Relaxed structures: Sc5Si3

One point defect at a time was put into Sc5Si3: Si vacancy; Sc vacancy (8-fold site). The perfect cell has 32 atoms. Its lattice was held, and the atoms relaxed.

A neutral Si vacancy in Sc5Si3 (P63/mcm), 32-atom cell, relaxed in PBEsol (VASP):
{"group": "Amm2", "cell": {"a": 11.508, "b": 13.564, "c": 7.831}, "sites": [["Sc", "2a", 0, 0, 0.7601], ["Sc", "2b", 0.5, 0, 0.7574], ["Sc", "4c", 0.2601, 0, 0.2436], ["Sc", "4d", 0, 0.1219, 0.1201], ["Sc", "4e", 0.5, 0.1214, 0.1208], ["Sc", "8f", 0.1258, 0.1672, 0.4985], ["Sc", "8f", 0.2483, 0.1206, 0.8799], ["Sc", "8f", 0.3745, 0.1678, 0.5004], ["Si", "2b", 0.5, 0, 0.3944], ["Si", "4c", 0.2487, 0, 0.6043], ["Si", "4d", 0, 0.198, 0.8019], ["Si", "4e", 0.5, 0.1974, 0.8016], ["Si", "8f", 0.2493, 0.1978, 0.1981]]}

A neutral Sc vacancy (8-fold site) in Sc5Si3 (P63/mcm), 32-atom cell, relaxed in PBEsol (VASP):
{"group": "P312", "cell": {"a": 7.831, "c": 11.508}, "sites": [["Sc", "1a", 0, 0, 0], ["Sc", "1b", 0, 0, 0.5], ["Sc", "1f", "2/3", "1/3", 0.5], ["Sc", "2g", 0, 0, 0.2507], ["Sc", "2i", "2/3", "1/3", 0.236], ["Sc", "6l", 0.0851, 0.4204, 0.8785], ["Sc", "6l", 0.0908, 0.4241, 0.3734], ["Si", "6l", 0.3264, 0.0565, 0.1246], ["Si", "6l", 0.3359, 0.0648, 0.6264]]}
